Relaxed structures: Al3P2As

Hydrostatic pressure was applied to Al3P2As. The atoms and the lattice relaxed at each pressure.

Al3P2As (P-4m2), relaxed in r2SCAN (VASP):
{"group": "P-4m2", "cell": {"a": 3.919, "c": 16.601}, "sites": [["Al", "1a", 0, 0, 0], ["Al", "1c", 0.5, 0.5, 0.5], ["Al", "2e", 0, 0, 0.3255], ["Al", "2f", 0.5, 0.5, 0.1627], ["As", "2g", 0, 0.5, 0.5872], ["P", "2g", 0, 0.5, 0.2441], ["P", "2g", 0, 0.5, 0.9187]]}

Al3P2As (P-4m2), relaxed in PBEsol (VASP):
{"group": "P-4m2", "cell": {"a": 3.92, "c": 16.593}, "sites": [["Al", "1a", 0, 0, 0], ["Al", "1c", 0.5, 0.5, 0.5], ["Al", "2e", 0, 0, 0.3251], ["Al", "2f", 0.5, 0.5, 0.1624], ["As", "2g", 0, 0.5, 0.5875], ["P", "2g", 0, 0.5, 0.2437], ["P", "2g", 0, 0.5, 0.9188]]}

Al3P2As (P-4m2), at 1 GPa, relaxed in r2SCAN (VASP):
{"group": "P-4m2", "cell": {"a": 3.904, "c": 16.537}, "sites": [["Al", "1a", 0, 0, 0], ["Al", "1c", 0.5, 0.5, 0.5], ["Al", "2e", 0, 0, 0.3255], ["Al", "2f", 0.5, 0.5, 0.1627], ["As", "2g", 0, 0.5, 0.5872], ["P", "2g", 0, 0.5, 0.2441], ["P", "2g", 0, 0.5, 0.9187]]}

Al3P2As (P-4m2), at 1 GPa, relaxed in PBEsol (VASP):
{"group": "P-4m2", "cell": {"a": 3.905, "c": 16.526}, "sites": [["Al", "1a", 0, 0, 0], ["Al", "1c", 0.5, 0.5, 0.5], ["Al", "2e", 0, 0, 0.3251], ["Al", "2f", 0.5, 0.5, 0.1624], ["As", "2g", 0, 0.5, 0.5875], ["P", "2g", 0, 0.5, 0.2437], ["P", "2g", 0, 0.5, 0.9188]]}

Al3P2As (P-4m2), at 2 GPa, relaxed in r2SCAN (VASP):
{"group": "P-4m2", "cell": {"a": 3.89, "c": 16.476}, "sites": [["Al", "1a", 0, 0, 0], ["Al", "1c", 0.5, 0.5, 0.5], ["Al", "2e", 0, 0, 0.3255], ["Al", "2f", 0.5, 0.5, 0.1627], ["As", "2g", 0, 0.5, 0.5872], ["P", "2g", 0, 0.5, 0.2441], ["P", "2g", 0, 0.5, 0.9187]]}

Al3P2As (P-4m2), at 2 GPa, relaxed in PBEsol (VASP):
{"group": "P-4m2", "cell": {"a": 3.891, "c": 16.462}, "sites": [["Al", "1a", 0, 0, 0], ["Al", "1c", 0.5, 0.5, 0.5], ["Al", "2e", 0, 0, 0.325], ["Al", "2f", 0.5, 0.5, 0.1624], ["As", "2g", 0, 0.5, 0.5875], ["P", "2g", 0, 0.5, 0.2437], ["P", "2g", 0, 0.5, 0.9188]]}

Al3P2As (P-4m2), at 3 GPa, relaxed in r2SCAN (VASP):
{"group": "P-4m2", "cell": {"a": 3.877, "c": 16.418}, "sites": [["Al", "1a", 0, 0, 0], ["Al", "1c", 0.5, 0.5, 0.5], ["Al", "2e", 0, 0, 0.3255], ["Al", "2f", 0.5, 0.5, 0.1627], ["As", "2g", 0, 0.5, 0.5872], ["P", "2g", 0, 0.5, 0.2441], ["P", "2g", 0, 0.5, 0.9187]]}

Al3P2As (P-4m2), at 3 GPa, relaxed in PBEsol (VASP):
{"group": "P-4m2", "cell": {"a": 3.877, "c": 16.401}, "sites": [["Al", "1a", 0, 0, 0], ["Al", "1c", 0.5, 0.5, 0.5], ["Al", "2e", 0, 0, 0.325], ["Al", "2f", 0.5, 0.5, 0.1624], ["As", "2g", 0, 0.5, 0.5875], ["P", "2g", 0, 0.5, 0.2437], ["P", "2g", 0, 0.5, 0.9188]]}

Al3P2As (P-4m2), at 4 GPa, relaxed in r2SCAN (VASP):
{"group": "P-4m2", "cell": {"a": 3.864, "c": 16.362}, "sites": [["Al", "1a", 0, 0, 0], ["Al", "1c", 0.5, 0.5, 0.5], ["Al", "2e", 0, 0, 0.3255], ["Al", "2f", 0.5, 0.5, 0.1627], ["As", "2g", 0, 0.5, 0.5872], ["P", "2g", 0, 0.5, 0.2441], ["P", "2g", 0, 0.5, 0.9187]]}

Al3P2As (P-4m2), at 4 GPa, relaxed in PBEsol (VASP):
{"group": "P-4m2", "cell": {"a": 3.863, "c": 16.342}, "sites": [["Al", "1a", 0, 0, 0], ["Al", "1c", 0.5, 0.5, 0.5], ["Al", "2e", 0, 0, 0.325], ["Al", "2f", 0.5, 0.5, 0.1624], ["As", "2g", 0, 0.5, 0.5875], ["P", "2g", 0, 0.5, 0.2437], ["P", "2g", 0, 0.5, 0.9188]]}
